Relaxed structures: Ga3AlN4

The Al and Ga atoms of Ga3AlN4 were arranged in different patterns on the sites that they share. All patterns used one cell of 16 atoms with 8 of these sites, and the atoms and the lattice relaxed.

Ga3AlN4 (Pm), Pm order with 38% unlike pairs, relaxed in PBEsol (VASP):
{"group": "Pm", "cell": {"a": 5.476, "b": 3.164, "c": 10.282, "beta": 90.01}, "sites": [["Al", "1b", 0.334, 0.5, 0.498], ["Al", "1b", 0.667, 0.5, 0.2499], ["Ga", "1a", 0.1673, 0, 0.2514], ["Ga", "1a", 0.1675, 0, 0.7476], ["Ga", "1a", 0.832, 0, 0.4976], ["Ga", "1a", 0.8333, 0, 0.0014], ["Ga", "1b", 0.3333, 0.5, 0.0005], ["Ga", "1b", 0.6657, 0.5, 0.7488], ["N", "1a", 0.1666, 0, 0.9379], ["N", "1a", 0.1729, 0, 0.4414], ["N", "1a", 0.8277, 0, 0.1924], ["N", "1a", 0.8327, 0, 0.687], ["N", "1b", 0.3337, 0.5, 0.683], ["N", "1b", 0.3394, 0.5, 0.1901], ["N", "1b", 0.66, 0.5, 0.4347], ["N", "1b", 0.6669, 0.5, 0.9384]]}

Ga3AlN4 (Pm), Pm order with 42% unlike pairs, relaxed in PBEsol (VASP):
{"group": "Pm", "cell": {"a": 5.142, "b": 3.164, "c": 5.476, "beta": 90.04}, "sites": [["Al", "1b", 0.509, 0.5, 0.6607], ["Ga", "1a", 0.0075, 0, 0.8249], ["Ga", "1a", 0.5082, 0, 0.1596], ["Ga", "1b", 0.0076, 0.5, 0.3282], ["N", "1a", 0.1289, 0, 0.1596], ["N", "1a", 0.6261, 0, 0.8198], ["N", "1b", 0.1396, 0.5, 0.6606], ["N", "1b", 0.6281, 0.5, 0.3334]]}

Ga3AlN4 (Pm), Pm order with 33% unlike pairs, relaxed in PBEsol (VASP):
{"group": "Pm", "cell": {"a": 5.477, "b": 3.164, "c": 10.28, "beta": 90.01}, "sites": [["Al", "1a", 0.8253, 0, 0.5066], ["Al", "1b", 0.6609, 0.5, 0.7525], ["Ga", "1a", 0.1582, 0, 0.2549], ["Ga", "1a", 0.1597, 0, 0.7531], ["Ga", "1a", 0.8256, 0, 0.0018], ["Ga", "1b", 0.3273, 0.5, 0.0031], ["Ga", "1b", 0.328, 0.5, 0.5048], ["Ga", "1b", 0.6616, 0.5, 0.2557], ["N", "1a", 0.1541, 0, 0.5638], ["N", "1a", 0.1589, 0, 0.0646], ["N", "1a", 0.8197, 0, 0.8113], ["N", "1a", 0.8261, 0, 0.3214], ["N", "1b", 0.3269, 0.5, 0.3155], ["N", "1b", 0.3336, 0.5, 0.8129], ["N", "1b", 0.6609, 0.5, 0.0659], ["N", "1b", "2/3", 0.5, 0.567]]}
